Relaxed structures from a DFT study of Mn on Si's site in Si2ON2 (Cmc21)

They can include metastable forms and reference structures, such as a clean host or a free molecule. Learned potentials proposed many of the starting structures, and made any amorphous part.

A periodic cell (MnN32O16Si31, charge +3), relaxed in r2SCAN:
80
Lattice="8.8846 -5.5009 0 -8.8846 -5.5009 0 0 -5.5009 -9.712" pbc="T T T"
O -0.042 -15.344 -9.522
O -4.427 -12.583 -9.463
O 0 -9.84 -9.46
O 4.446 -12.657 -9.446
N -2.503 -14.426 -8.952
N -6.871 -11.66 -8.952
N -1.929 -11.685 -8.951
N 1.942 -11.684 -8.954
N 6.903 -11.684 -8.963
N -2.477 -8.942 -8.952
N 2.487 -8.928 -8.956
N 2.517 -14.428 -8.937
Si -1.559 -11.835 -7.278
Si 1.571 -11.825 -7.271
Si -2.846 -9.086 -7.282
Si 2.867 -9.085 -7.276
Si 6.01 -9.074 -7.273
Si -1.602 -6.322 -7.288
Si -5.985 -9.079 -7.208
Si 1.553 -6.321 -7.227
O -4.428 -9.434 -7.072
O -0.01 -6.644 -7.133
O 0.01 -12.168 -7.034
O 4.436 -9.388 -7.046
N -2.491 -13.07 -6.525
N 2.511 -13.061 -6.525
N -6.949 -10.309 -6.521
N -1.933 -10.324 -6.525
N 1.94 -10.315 -6.524
N 6.933 -10.318 -6.531
N -2.498 -7.571 -6.533
N 2.49 -7.562 -6.535
Si -1.57 -10.173 -4.852
Si 1.56 -10.164 -4.857
Si -2.865 -7.419 -4.859
Si 2.874 -7.403 -4.856
Si 6.013 -7.422 -4.855
Si -1.582 -4.67 -4.857
Si -5.994 -7.409 -4.849
Si 1.551 -4.654 -4.837
O -0.001 -9.852 -4.584
O -4.433 -7.096 -4.596
O 4.44 -7.1 -4.607
O -0.012 -4.336 -4.611
N -1.949 -11.685 -4.103
N 1.952 -11.672 -4.09
N -6.399 -8.917 -4.102
N -2.497 -8.931 -4.107
N 2.489 -8.922 -4.103
N 6.377 -8.936 -4.101
N -1.941 -6.183 -4.105
N 1.941 -6.171 -4.108
Si 2.929 -9.02 -2.465
Si -7.348 -6.407 -2.458
Si -2.884 -9.067 -2.444
Si -1.571 -6.334 -2.434
Si 1.55 -6.321 -2.442
Si 7.285 -6.331 -2.437
Si -2.854 -3.591 -2.429
Si 2.873 -3.602 -2.442
O -4.448 -9.398 -2.175
O 4.449 -9.426 -2.157
O -0.004 -6.67 -2.176
O -0.018 -12.113 -2.145
N -1.976 -10.319 -1.682
N 2.005 -10.346 -1.653
N -6.396 -7.58 -1.676
N -2.497 -7.57 -1.673
N 2.49 -7.567 -1.679
N 6.38 -7.577 -1.677
N -1.94 -4.828 -1.671
N 1.942 -4.825 -1.675
Si -2.844 -7.409 -0.001
Si 2.884 -7.361 -0.03
Mn -7.291 -4.666 -0.002
Si -1.563 -4.681 -0.002
Si 1.553 -4.668 -0.011
Si 7.206 -4.687 -0.017
Si -2.859 -1.953 -0.008
Si 2.936 -1.982 -0.038

A periodic cell (MnN32O16Si31, charge +3, atomic moments summing to 1.8 μB), relaxed in r2SCAN:
80
Lattice="8.8846 -5.5009 0 -8.8846 -5.5009 0 0 -5.5009 -9.712" pbc="T T T"
Mn -7.312 -10.15 -9.707
O -0.06 -15.308 -9.481
O -4.424 -12.591 -9.461
O 4.454 -12.624 -9.464
O 0.001 -9.845 -9.464
N -2.512 -14.431 -8.951
N -6.883 -11.671 -8.955
N -1.93 -11.689 -8.954
N 1.951 -11.677 -8.955
N 6.915 -11.687 -8.961
N -2.482 -8.942 -8.956
N 2.485 -8.922 -8.957
N 2.536 -14.412 -8.94
Si -1.559 -11.837 -7.281
Si 1.575 -11.825 -7.276
Si -2.855 -9.089 -7.286
Si 2.863 -9.076 -7.277
Si 6.004 -9.078 -7.275
Si -1.592 -6.331 -7.29
Si -5.994 -9.083 -7.225
Si 1.554 -6.322 -7.244
O -4.432 -9.428 -7.06
O -0.009 -6.649 -7.109
O 0.01 -12.157 -7.034
O 4.432 -9.386 -7.041
N -2.488 -13.073 -6.524
N 2.506 -13.066 -6.526
N -6.952 -10.311 -6.526
N -1.941 -10.328 -6.525
N 1.946 -10.317 -6.524
N 6.925 -10.324 -6.53
N -2.495 -7.577 -6.531
N 2.485 -7.561 -6.531
Si -1.569 -10.177 -4.853
Si 1.564 -10.165 -4.857
Si -6.002 -7.414 -4.851
Si -2.87 -7.424 -4.86
Si 2.87 -7.404 -4.86
Si 6.01 -7.425 -4.854
Si -1.578 -4.675 -4.859
Si 1.557 -4.659 -4.845
O -0.001 -9.859 -4.591
O -4.437 -7.103 -4.602
O 4.44 -7.108 -4.607
O -0.011 -4.347 -4.611
N -1.95 -11.689 -4.1
N 1.954 -11.673 -4.091
N -6.401 -8.92 -4.101
N -2.495 -8.935 -4.106
N 2.483 -8.919 -4.102
N 6.384 -8.94 -4.101
N -1.947 -6.187 -4.103
N 1.948 -6.169 -4.104
Si 2.917 -9.027 -2.459
Si -7.337 -6.398 -2.452
Si -2.882 -9.074 -2.438
Si -1.567 -6.337 -2.431
Si 1.559 -6.321 -2.438
Si 7.292 -6.334 -2.431
Si -2.857 -3.592 -2.428
Si 2.872 -3.595 -2.44
O -0.012 -12.115 -2.155
O -4.447 -9.398 -2.181
O 4.447 -9.417 -2.169
O 0.001 -6.663 -2.185
N -1.978 -10.326 -1.68
N 2.002 -10.346 -1.665
N -6.387 -7.577 -1.677
N -2.489 -7.575 -1.673
N 2.489 -7.567 -1.675
N 6.39 -7.582 -1.676
N -1.944 -4.83 -1.672
N 1.947 -4.822 -1.675
Si -2.851 -7.415 -0.002
Si 2.893 -7.366 -0.024
Si -1.563 -4.68 -0.001
Si 1.559 -4.666 -0.01
Si 7.215 -4.687 -0.012
Si 2.927 -1.96 -0.03
Si -2.86 -1.944 -0.006

A periodic cell (MnN32O16Si31, charge +1, atomic moments summing to 1.9 μB), relaxed in r2SCAN:
80
Lattice="8.8846 -5.5009 0 -8.8846 -5.5009 0 0 -5.5009 -9.712" pbc="T T T"
Mn -7.342 -10.132 -9.708
O -4.447 -12.568 -9.474
O 4.459 -12.589 -9.475
O -0.001 -9.844 -9.46
O -0.091 -15.249 -9.437
N -2.555 -14.432 -8.957
N -6.932 -11.694 -8.957
N -1.936 -11.691 -8.957
N 1.942 -11.684 -8.959
N 6.934 -11.687 -8.961
N -2.495 -8.942 -8.957
N 2.494 -8.927 -8.958
N 2.578 -14.418 -8.943
Si -1.565 -11.838 -7.283
Si 1.57 -11.833 -7.282
Si -2.844 -9.086 -7.281
Si 2.861 -9.082 -7.279
Si 5.997 -9.075 -7.272
Si -1.585 -6.324 -7.285
Si 1.563 -6.326 -7.254
Si -5.978 -9.089 -7.237
O -0.006 -6.649 -7.068
O 0.005 -12.181 -7.041
O -4.417 -9.429 -7.021
O 4.428 -9.408 -7.023
N -2.504 -13.068 -6.529
N 2.513 -13.068 -6.532
N -6.94 -10.316 -6.528
N -1.917 -10.322 -6.53
N 1.932 -10.321 -6.529
N 6.934 -10.317 -6.534
N -2.495 -7.571 -6.532
N 2.494 -7.567 -6.529
Si -1.567 -10.175 -4.854
Si 1.568 -10.171 -4.856
Si -6.001 -7.422 -4.854
Si -2.863 -7.422 -4.858
Si 2.875 -7.414 -4.856
Si 6.016 -7.422 -4.855
Si -1.575 -4.672 -4.859
Si 1.564 -4.668 -4.85
O 0.003 -9.848 -4.585
O -4.435 -7.093 -4.606
O 4.443 -7.094 -4.603
O -0.003 -4.339 -4.618
N -1.941 -11.685 -4.102
N 1.946 -11.685 -4.103
N -6.385 -8.933 -4.107
N -2.499 -8.935 -4.108
N 2.503 -8.932 -4.104
N 6.386 -8.934 -4.104
N -1.937 -6.183 -4.106
N 1.94 -6.181 -4.104
Si -2.88 -9.073 -2.441
Si 2.912 -9.054 -2.447
Si -7.323 -6.374 -2.445
Si -1.572 -6.336 -2.433
Si 1.559 -6.333 -2.435
Si 7.302 -6.328 -2.432
Si -2.848 -3.584 -2.431
Si 2.87 -3.599 -2.439
O -0.005 -12.128 -2.164
O -4.447 -9.41 -2.182
O 4.46 -9.405 -2.171
O -0.002 -6.676 -2.179
N -1.97 -10.323 -1.678
N 1.996 -10.346 -1.696
N -6.394 -7.589 -1.682
N -2.505 -7.571 -1.677
N 2.495 -7.574 -1.675
N 6.398 -7.577 -1.675
N -1.933 -4.826 -1.675
N 1.94 -4.829 -1.675
Si -2.873 -7.41 -0.006
Si 2.893 -7.376 -0.021
Si -1.569 -4.681 -0.002
Si 1.562 -4.671 -0.005
Si 7.212 -4.677 -0.007
Si -2.856 -1.94 -0.005
Si 2.894 -1.946 -0.027

A periodic cell (MnN32O16Si31, charge -1, atomic moments summing to 3.7 μB), relaxed in r2SCAN:
80
Lattice="8.8846 -5.5009 0 -8.8846 -5.5009 0 0 -5.5009 -9.712" pbc="T T T"
Si -2.954 -12.882 -9.697
Si -1.565 -10.161 -9.695
Si -2.855 -7.396 -9.703
Si 7.24 -10.111 -9.611
O -4.518 -12.506 -9.491
O 4.472 -12.5 -9.548
O 0.016 -9.861 -9.46
O -0.204 -15.151 -9.071
N 2.637 -14.391 -8.965
N 1.934 -11.718 -8.986
N 2.566 -9.007 -8.991
N 1.756 -6.373 -8.991
N -1.978 -11.667 -8.943
N 6.922 -11.665 -8.919
N -2.488 -8.911 -8.941
N 6.194 -8.908 -8.943
Si 1.577 -11.869 -7.313
Si -1.57 -11.821 -7.278
Si -5.986 -9.099 -7.328
Si -2.861 -9.067 -7.264
Si 2.848 -9.099 -7.299
Si 1.525 -6.354 -7.324
Si -1.589 -6.3 -7.254
Si 5.958 -9.05 -7.248
O -0.003 -12.171 -7.057
O -4.415 -9.421 -6.985
O 4.406 -9.388 -6.937
O -0.038 -6.623 -6.931
N -6.914 -10.351 -6.573
N 1.929 -10.351 -6.56
N 2.463 -7.592 -6.555
N 2.505 -13.097 -6.546
N -2.502 -13.044 -6.51
N -1.913 -10.302 -6.516
N 6.891 -10.294 -6.509
N -2.507 -7.555 -6.507
Si 1.6 -10.207 -4.877
Si -6.008 -7.471 -4.886
Si 2.875 -7.445 -4.896
Si -1.566 -4.652 -4.854
Si 1.59 -4.71 -4.905
Si -1.543 -10.151 -4.842
Si -2.864 -7.411 -4.835
Si 6.027 -7.388 -4.834
O 0.033 -9.851 -4.603
O -4.443 -7.127 -4.594
O 4.444 -7.087 -4.628
O 0.019 -4.364 -4.647
N 1.931 -11.744 -4.166
N 2.552 -8.965 -4.152
N -1.95 -11.641 -4.066
N -6.361 -8.986 -4.132
N -2.447 -8.905 -4.07
N 6.443 -8.889 -4.085
N -1.963 -6.151 -4.082
N 1.937 -6.218 -4.132
Si 2.929 -9.095 -2.47
Si -7.261 -6.366 -2.477
Si 1.578 -6.366 -2.456
Si 2.888 -3.628 -2.456
Si -2.846 -9.068 -2.401
Si -1.575 -6.319 -2.413
Si 7.355 -6.288 -2.395
Si -2.807 -3.54 -2.417
O 0.037 -12.139 -2.212
O -4.416 -9.446 -2.208
O 4.51 -9.347 -2.201
O -0.004 -6.677 -2.202
N 2.076 -10.386 -1.816
N -6.383 -7.632 -1.712
N 2.514 -7.592 -1.711
N -2.525 -7.542 -1.651
N 1.95 -4.858 -1.698
N -1.912 -4.801 -1.66
N -1.895 -10.281 -1.615
N 6.454 -7.545 -1.649
Mn 1.398 -10.145 -0.082
Si 2.908 -7.434 -0.027
Si 1.59 -4.709 -0.018
Si 2.811 -1.952 -0.021

A periodic cell (MnN32O16Si31, charge -3, atomic moments summing to 3.8 μB), relaxed in r2SCAN:
80
Lattice="8.8846 -5.5009 0 -8.8846 -5.5009 0 0 -5.5009 -9.712" pbc="T T T"
Mn 1.025 -15.615 -9.671
Si 2.852 -12.963 -9.698
Si 7.545 -10.168 -9.68
Si 2.842 -7.424 -9.701
O -4.435 -12.656 -9.518
O 4.423 -12.542 -9.525
O -0.016 -9.849 -9.514
N -2.449 -14.433 -8.984
N -1.958 -11.68 -8.989
N 1.914 -11.691 -8.969
N 6.946 -11.724 -9.043
N 2.524 -8.988 -8.978
N -2.533 -8.934 -9.005
N 2.515 -14.388 -8.921
N 1.925 -6.308 -8.914
O 8.6 -10.242 -8.215
Si -1.314 -6.13 -7.43
Si 1.572 -11.851 -7.295
Si -1.59 -11.81 -7.315
Si -5.997 -9.084 -7.318
Si 2.883 -9.092 -7.303
Si 6.04 -9.087 -7.322
Si -2.833 -8.986 -7.308
Si 1.603 -6.353 -7.29
O -0.017 -12.127 -7.053
O 4.459 -9.403 -7.099
O -4.4 -9.315 -7.009
O 0.079 -6.784 -6.831
N -2.508 -13.056 -6.557
N -1.941 -10.292 -6.573
N -2.398 -7.493 -6.601
N 2.46 -13.089 -6.515
N -6.829 -10.365 -6.5
N 1.973 -10.344 -6.537
N 6.848 -10.331 -6.483
N 2.548 -7.605 -6.516
Si -2.825 -7.399 -4.953
Si -1.569 -10.163 -4.897
Si 1.596 -10.193 -4.859
Si -6.005 -7.438 -4.87
Si 2.88 -7.447 -4.857
Si 6.019 -7.425 -4.882
Si -1.581 -4.68 -4.873
Si 1.6 -4.693 -4.876
O 0.012 -9.872 -4.661
O -4.419 -7.115 -4.679
O 0.011 -4.369 -4.656
O 4.453 -7.104 -4.599
N -1.953 -11.675 -4.15
N 1.954 -11.71 -4.122
N -6.392 -8.94 -4.101
N -2.478 -8.912 -4.148
N 2.507 -8.944 -4.112
N 6.392 -8.929 -4.112
N -1.946 -6.177 -4.104
N 1.96 -6.197 -4.097
Si -2.847 -9.094 -2.462
Si 7.283 -6.324 -2.456
Si -2.917 -3.58 -2.45
Si 2.796 -9.121 -2.405
Si -7.353 -6.321 -2.434
Si -1.581 -6.328 -2.446
Si 1.589 -6.336 -2.43
Si 2.863 -3.561 -2.431
O -0.04 -12.261 -2.287
O -4.441 -9.366 -2.232
O 4.402 -9.437 -2.208
O 0 -6.612 -2.195
N 1.799 -10.306 -1.791
N -1.976 -10.34 -1.718
N -6.41 -7.571 -1.678
N -2.48 -7.578 -1.702
N 2.489 -7.574 -1.68
N 6.335 -7.573 -1.723
N -1.973 -4.819 -1.699
N 1.955 -4.822 -1.683
Si -2.86 -7.46 -0.028
Si -1.601 -4.664 -0.028
Si 1.57 -4.686 -0.009
Si -2.897 -1.9 -0.039

A periodic cell (MnN32O16Si31, charge -2, atomic moments summing to 4.5 μB), relaxed in r2SCAN:
80
Lattice="8.8846 -5.5009 0 -8.8846 -5.5009 0 0 -5.5009 -9.712" pbc="T T T"
Si -2.982 -12.891 -9.705
Si -1.571 -10.168 -9.694
Si -2.837 -7.373 -9.706
O 4.506 -12.412 -9.567
Si 7.217 -10.068 -9.638
O -4.533 -12.477 -9.524
O 0.016 -9.888 -9.453
O -0.309 -14.937 -9.174
N 1.947 -11.742 -8.976
N 2.583 -9.031 -8.982
N 6.075 -8.933 -8.961
N -1.99 -11.678 -8.948
N 6.972 -11.652 -8.934
N -6.054 -8.899 -8.936
N -2.488 -8.903 -8.94
N 1.768 -6.415 -8.94
Si 1.586 -11.891 -7.305
Si -1.561 -11.835 -7.289
Si -5.919 -9.107 -7.308
Si -2.832 -9.063 -7.255
Si 2.837 -9.107 -7.284
Si 5.928 -9.056 -7.261
Si 1.552 -6.354 -7.312
Si -1.561 -6.279 -7.264
O 0.001 -12.197 -7.061
O -4.362 -9.426 -6.876
O 4.39 -9.395 -6.886
O -0.02 -6.579 -6.888
N -6.867 -10.355 -6.553
N 1.92 -10.366 -6.556
N 2.518 -13.111 -6.537
N -2.509 -13.049 -6.524
N -1.872 -10.304 -6.531
N 6.883 -10.286 -6.516
N 2.457 -7.607 -6.531
N -2.478 -7.543 -6.516
Si 1.611 -10.217 -4.862
Si -6.011 -7.48 -4.88
Si 2.88 -7.451 -4.887
Si -1.568 -4.651 -4.861
Si 1.599 -4.717 -4.898
Si -1.529 -10.156 -4.848
Si -2.859 -7.41 -4.846
Si 6.024 -7.393 -4.846
O 0.019 -4.371 -4.662
O 0.041 -9.848 -4.6
O -4.438 -7.135 -4.601
O 4.449 -7.073 -4.631
N 1.917 -11.768 -4.18
N 2.576 -8.969 -4.167
N -1.952 -11.646 -4.086
N -6.371 -8.988 -4.118
N -2.444 -8.908 -4.088
N 6.434 -8.894 -4.087
N 1.942 -6.223 -4.117
N -1.964 -6.15 -4.083
Si 2.887 -9.118 -2.467
Si -7.299 -6.349 -2.479
Si -2.856 -9.074 -2.419
Si 1.592 -6.373 -2.438
Si -1.573 -6.325 -2.411
Si 7.339 -6.304 -2.408
Si -2.838 -3.554 -2.416
Si 2.868 -3.61 -2.441
O 0.005 -12.212 -2.25
O -4.43 -9.425 -2.224
O 4.483 -9.384 -2.205
O 0 -6.668 -2.203
N 1.934 -10.342 -1.921
N -6.407 -7.619 -1.702
N -2.523 -7.553 -1.658
N 2.536 -7.591 -1.699
N 6.434 -7.559 -1.659
N 1.951 -4.859 -1.685
N -1.924 -4.808 -1.659
N -1.936 -10.302 -1.64
Mn 1.411 -10.093 -0.024
Si 2.96 -7.447 -0.009
Si 1.6 -4.729 -0.003
Si 2.791 -1.949 -0.004

A periodic cell (MnN32O16Si31, atomic moments summing to 2.8 μB), relaxed in r2SCAN:
80
Lattice="8.8846 -5.5009 0 -8.8846 -5.5009 0 0 -5.5009 -9.712" pbc="T T T"
Si -2.913 -12.882 -9.708
Si -1.555 -10.162 -9.704
Si 7.227 -10.121 -9.652
Si -2.861 -7.413 -9.707
O 4.447 -12.597 -9.493
O -4.479 -12.506 -9.492
O 0.023 -9.853 -9.468
O -0.163 -15.159 -9.191
N -2.653 -14.409 -8.951
N 1.943 -11.71 -8.974
N 2.53 -8.954 -8.978
N 1.878 -6.253 -8.981
N 2.562 -14.437 -8.946
N -1.953 -11.669 -8.95
N 6.911 -11.66 -8.939
N -2.472 -8.916 -8.946
Si 1.573 -11.86 -7.3
Si -1.568 -11.822 -7.279
Si -5.992 -9.107 -7.283
Si -2.851 -9.07 -7.275
Si 2.852 -9.092 -7.29
Si 5.971 -9.052 -7.258
Si -1.597 -6.303 -7.271
Si 1.543 -6.339 -7.286
O -0.001 -12.176 -7.047
O -4.418 -9.421 -7.027
O 4.413 -9.397 -6.968
O -0.028 -6.64 -7.022
N 1.93 -10.342 -6.554
N 2.509 -13.094 -6.544
N -2.509 -13.045 -6.518
N -6.923 -10.346 -6.54
N -1.917 -10.305 -6.521
N 6.916 -10.293 -6.522
N -2.507 -7.555 -6.518
N 2.471 -7.584 -6.543
Si 1.583 -10.201 -4.874
Si -6.005 -7.458 -4.877
Si 2.873 -7.441 -4.875
Si -1.569 -4.652 -4.856
Si 1.58 -4.701 -4.869
Si -1.554 -10.155 -4.846
Si -2.865 -7.408 -4.844
Si 6.021 -7.394 -4.842
O 0.021 -9.851 -4.597
O -4.443 -7.11 -4.6
O 4.44 -7.092 -4.616
O 0.013 -4.353 -4.63
N 1.925 -11.734 -4.152
N -1.95 -11.65 -4.077
N -6.359 -8.975 -4.122
N 2.533 -8.964 -4.136
N -2.465 -8.908 -4.087
N 6.423 -8.898 -4.093
N -1.955 -6.155 -4.093
N 1.934 -6.215 -4.113
Si 2.92 -9.102 -2.466
Si -7.285 -6.381 -2.473
Si -2.85 -9.062 -2.417
Si 1.568 -6.364 -2.441
Si -1.575 -6.314 -2.422
Si 7.334 -6.297 -2.407
Si 2.893 -3.627 -2.449
Si -2.824 -3.549 -2.423
O 0.021 -12.147 -2.187
O -4.417 -9.435 -2.192
O 4.492 -9.371 -2.19
O -0.007 -6.667 -2.187
N 2.053 -10.394 -1.773
N -6.384 -7.625 -1.704
N 2.485 -7.614 -1.689
N -2.517 -7.543 -1.664
N 6.417 -7.544 -1.66
N 1.966 -4.861 -1.686
N -1.917 -4.799 -1.666
N -1.905 -10.284 -1.641
Si 2.879 -7.441 -0.022
Mn -7.429 -4.655 -0.043
Si 1.59 -4.697 -0.014
Si 2.867 -1.94 -0.037

A periodic cell (MnN32O16Si31, charge +2, atomic moments summing to 1.1 μB), relaxed in r2SCAN:
80
Lattice="8.8846 -5.5009 0 -8.8846 -5.5009 0 0 -5.5009 -9.712" pbc="T T T"
Mn -7.339 -10.136 -9.709
O -4.441 -12.586 -9.47
O 4.457 -12.603 -9.483
O -0.003 -9.849 -9.466
O -0.088 -15.27 -9.432
N -2.537 -14.428 -8.954
N -6.913 -11.687 -8.957
N -1.938 -11.691 -8.956
N 1.95 -11.68 -8.958
N 6.917 -11.685 -8.959
N -2.492 -8.943 -8.955
N 2.483 -8.924 -8.96
N 2.564 -14.412 -8.94
Si -1.563 -11.838 -7.284
Si 1.574 -11.83 -7.279
Si -2.85 -9.087 -7.28
Si 2.862 -9.078 -7.281
Si 6 -9.078 -7.274
Si -1.587 -6.327 -7.288
Si 1.561 -6.327 -7.257
Si -5.982 -9.087 -7.236
O -0.006 -6.648 -7.086
O 0.008 -12.17 -7.041
O -4.423 -9.431 -7.031
O 4.429 -9.4 -7.039
N -2.498 -13.071 -6.528
N 2.51 -13.069 -6.529
N -6.945 -10.315 -6.53
N -1.929 -10.326 -6.527
N 1.942 -10.319 -6.525
N 6.931 -10.321 -6.53
N -2.492 -7.574 -6.53
N 2.49 -7.565 -6.528
Si -1.568 -10.175 -4.853
Si 1.566 -10.169 -4.854
Si -5.998 -7.418 -4.854
Si -2.864 -7.424 -4.858
Si 2.876 -7.412 -4.859
Si 6.016 -7.424 -4.856
Si -1.576 -4.674 -4.858
Si 1.562 -4.663 -4.852
O 0.002 -9.85 -4.591
O -4.434 -7.096 -4.604
O 4.443 -7.102 -4.602
O -0.004 -4.343 -4.614
N -1.943 -11.688 -4.101
N 1.948 -11.683 -4.1
N -6.39 -8.929 -4.106
N -2.497 -8.936 -4.105
N 2.497 -8.926 -4.1
N 6.386 -8.937 -4.102
N -1.937 -6.187 -4.106
N 1.945 -6.176 -4.105
Si -2.881 -9.076 -2.438
Si 2.912 -9.045 -2.449
Si -7.327 -6.381 -2.448
Si -1.57 -6.34 -2.433
Si 1.559 -6.324 -2.436
Si 7.3 -6.326 -2.431
Si -2.849 -3.588 -2.43
Si 2.872 -3.595 -2.44
O -0.005 -12.116 -2.162
O -4.449 -9.405 -2.181
O 4.456 -9.399 -2.167
O 0 -6.666 -2.179
N -1.976 -10.326 -1.675
N 2.002 -10.345 -1.689
N -6.392 -7.583 -1.681
N -2.498 -7.574 -1.677
N 2.492 -7.569 -1.677
N 6.406 -7.583 -1.673
N -1.942 -4.831 -1.673
N 1.942 -4.823 -1.676
Si -2.867 -7.413 -0.007
Si 2.894 -7.377 -0.02
Si -1.572 -4.683 -0.001
Si 1.557 -4.669 -0.007
Si 7.213 -4.679 -0.006
Si -2.856 -1.943 -0.004
Si 2.902 -1.947 -0.027

A periodic cell (MnN32O16Si31, charge -4, atomic moments summing to 4.5 μB), relaxed in r2SCAN:
80
Lattice="8.8846 -5.5009 0 -8.8846 -5.5009 0 0 -5.5009 -9.712" pbc="T T T"
Mn 1.063 -15.512 -9.676
Si 2.902 -12.952 -9.707
Si 2.814 -7.393 -9.706
O 4.471 -12.503 -9.554
O -4.448 -12.641 -9.542
O -0.011 -9.881 -9.507
N -2.493 -14.466 -8.965
N -1.966 -11.695 -8.982
N 1.947 -11.686 -8.981
N 7 -11.682 -9.012
N 2.522 -8.971 -8.999
N -2.506 -8.922 -8.992
N 1.876 -6.292 -8.961
N 2.597 -14.372 -8.919
O -0.007 -5.077 -7.742
Si -1.287 -6.192 -7.357
Si 1.332 -6.214 -7.369
Si -1.574 -11.836 -7.312
Si 1.598 -11.84 -7.306
Si -5.97 -9.1 -7.309
Si 5.994 -9.12 -7.31
Si -2.83 -9.003 -7.297
Si 2.829 -9.012 -7.305
O 0.005 -12.157 -7.085
O 4.406 -9.361 -7.069
O -4.381 -9.366 -6.996
O 0.005 -7.114 -6.766
N -2.491 -13.082 -6.557
N -1.917 -10.308 -6.576
N 1.936 -10.313 -6.561
N -2.483 -7.499 -6.592
N 2.498 -7.519 -6.577
N 2.507 -13.073 -6.531
N -6.765 -10.361 -6.463
N 6.764 -10.371 -6.456
Si -1.564 -10.162 -4.898
Si 1.593 -10.164 -4.876
Si -6.02 -7.428 -4.877
Si -2.857 -7.403 -4.944
Si 2.86 -7.403 -4.941
Si 6.012 -7.427 -4.892
Si -1.601 -4.687 -4.873
Si 1.601 -4.687 -4.883
O -0.004 -4.393 -4.674
O 0.007 -9.858 -4.632
O -4.439 -7.117 -4.623
O 4.448 -7.089 -4.638
N -1.952 -11.68 -4.163
N 1.929 -11.702 -4.167
N -2.494 -8.92 -4.152
N 2.525 -8.907 -4.162
N -6.424 -8.917 -4.098
N 6.405 -8.918 -4.1
N -1.964 -6.187 -4.089
N 1.963 -6.182 -4.094
Si -2.879 -9.098 -2.475
Si 2.827 -9.095 -2.46
Si -7.33 -6.286 -2.463
Si 7.291 -6.328 -2.475
Si -1.58 -6.345 -2.435
Si 1.597 -6.333 -2.435
Si -2.885 -3.572 -2.438
Si 2.836 -3.541 -2.435
O -0.026 -12.212 -2.305
O -4.469 -9.357 -2.246
O 4.43 -9.395 -2.23
O 0.005 -6.623 -2.198
N 1.863 -10.286 -1.871
N -2.043 -10.366 -1.746
N -6.415 -7.551 -1.697
N -2.477 -7.601 -1.688
N 2.519 -7.558 -1.691
N 6.394 -7.581 -1.7
N -1.97 -4.832 -1.685
N 1.94 -4.812 -1.688
Si -1.347 -10.135 -0.068
Si -2.878 -7.479 -0.009
Si -1.598 -4.674 -0.013
Si 1.583 -4.68 -0.009
Si -2.84 -1.866 -0.012
